Relaxed structures: NiCu5

A uniaxial stress strained NiCu5 along [100]. Positive strain is tensile. Indices refer to the conventional cell of the ordered crystal (P4/mmm). On the cubic axes of the simpler crystal in which Ni and Cu aren't told apart, [100] is of the type <110>. The atoms and the rest of the lattice relaxed, so that the only stress is the imposed one.

NiCu5 (P4/mmm), relaxed in PBE (SIESTA):
{"group": "P4/mmm", "cell": {"a": 2.547, "c": 10.774}, "sites": [["Cu", "1a", 0, 0, 0], ["Cu", "2g", 0, 0, 0.3372], ["Cu", "2h", 0.5, 0.5, 0.1687], ["Ni", "1d", 0.5, 0.5, 0.5]]}

NiCu5 (P4/mmm), -0.5% uniaxial strain along [100], relaxed in PBEsol (VASP):
{"group": "Pmmm", "cell": {"a": 2.498, "b": 2.509, "c": 10.663}, "sites": [["Cu", "1a", 0, 0, 0], ["Cu", "2q", 0, 0, 0.3377], ["Cu", "2t", 0.5, 0.5, 0.169], ["Ni", "1h", 0.5, 0.5, 0.5]]}

NiCu5 (P4/mmm), -0.5% uniaxial strain along [100], relaxed in PBE (SIESTA):
{"group": "Pmmm", "cell": {"a": 2.535, "b": 2.542, "c": 10.849}, "sites": [["Cu", "1a", 0, 0, 0], ["Cu", "2q", 0, 0, 0.3371], ["Cu", "2t", 0.5, 0.5, 0.1686], ["Ni", "1h", 0.5, 0.5, 0.5]]}

NiCu5 (P4/mmm), +0.5% uniaxial strain along [100], relaxed in PBEsol (VASP):
{"group": "Pmmm", "cell": {"a": 2.511, "b": 2.523, "c": 10.581}, "sites": [["Cu", "1a", 0, 0, 0], ["Cu", "2q", 0, 0, 0.3378], ["Cu", "2t", 0.5, 0.5, 0.1691], ["Ni", "1h", 0.5, 0.5, 0.5]]}

NiCu5 (P4/mmm), +0.5% uniaxial strain along [100], relaxed in PBE (SIESTA):
{"group": "Pmmm", "cell": {"a": 2.547, "b": 2.56, "c": 10.728}, "sites": [["Cu", "1a", 0, 0, 0], ["Cu", "2q", 0, 0, 0.3372], ["Cu", "2t", 0.5, 0.5, 0.1687], ["Ni", "1h", 0.5, 0.5, 0.5]]}

NiCu5 (P4/mmm), +1% uniaxial strain along [100], relaxed in PBEsol (VASP):
{"group": "Pmmm", "cell": {"a": 2.513, "b": 2.535, "c": 10.539}, "sites": [["Cu", "1a", 0, 0, 0], ["Cu", "2q", 0, 0, 0.3379], ["Cu", "2t", 0.5, 0.5, 0.1692], ["Ni", "1h", 0.5, 0.5, 0.5]]}

NiCu5 (P4/mmm), +1% uniaxial strain along [100], relaxed in PBE (SIESTA):
{"group": "Pmmm", "cell": {"a": 2.548, "b": 2.573, "c": 10.692}, "sites": [["Cu", "1a", 0, 0, 0], ["Cu", "2q", 0, 0, 0.3373], ["Cu", "2t", 0.5, 0.5, 0.1687], ["Ni", "1h", 0.5, 0.5, 0.5]]}

NiCu5 (P4/mmm), +1% uniaxial strain along [100], other dimensions held, relaxed in PBEsol (VASP):
{"group": "Pmmm", "cell": {"a": 2.51, "b": 2.535, "c": 10.622}, "sites": [["Cu", "1a", 0, 0, 0], ["Cu", "2q", 0, 0, 0.3379], ["Cu", "2t", 0.5, 0.5, 0.1692], ["Ni", "1h", 0.5, 0.5, 0.5]]}

NiCu5 (P4/mmm), +1% uniaxial strain along [100], other dimensions held, relaxed in PBE (SIESTA):
{"group": "Pmmm", "cell": {"a": 2.547, "b": 2.573, "c": 10.77}, "sites": [["Cu", "1a", 0, 0, 0], ["Cu", "2q", 0, 0, 0.3371], ["Cu", "2t", 0.5, 0.5, 0.1686], ["Ni", "1h", 0.5, 0.5, 0.5]]}
